Zr4AlSn (P-6m2)

Zr4AlSn was built from Zr4AlPb (P-6m2; itself made from Zr2Al by substitution) by replacing Pb by Sn.

Structure relaxed by PBEsol in the program VASP. Relaxed separately: the machine-learned potential PET-OMAD-S.

Computing times, on virtual CPUs of a shared server
Method | k-points | One run
PBEsol (VASP) | 8×8×6 | not given
rSCAN (GPAW) | 8×8×6 | 2.6 min on 4 CPUs
PET-OMAD-S | n/a | under 1 s on 1 CPU
One run is the wall time to compute the 6-atom cell from scratch, at fixed geometry with those k-points, plus any analysis of its bands, orbitals and charges, which differs between methods.

The density of states is a broadened average over interpolated bands, and can be 20% or more from the value at the Fermi level itself.

The crystal is hexagonal, P-6m2 (No. 187), with a = 4.949 Å, c = 5.860 Å. Its sites are Al 1a (0, 0, 0); Zr 2h (1/3, 2/3, 0.247), 1b (0, 0, 1/2), 1e (2/3, 1/3, 0); Sn 1f (2/3, 1/3, 1/2).

Property | PBEsol | PET-OMAD-S
Formation energy (eV/atom) | −0.461 | −0.456
Volume per atom (Å³) | 20.72 | 20.72
Bulk modulus (GPa) | n/a | 105
Density of states at E_F (states/eV per atom) | 0.81 | n/a

It has no band gap in PBEsol, and the states at the Fermi level are mainly Zr d.

At 0 K, PET-OMAD-S finds no imaginary vibration in a supercell of 48 atoms.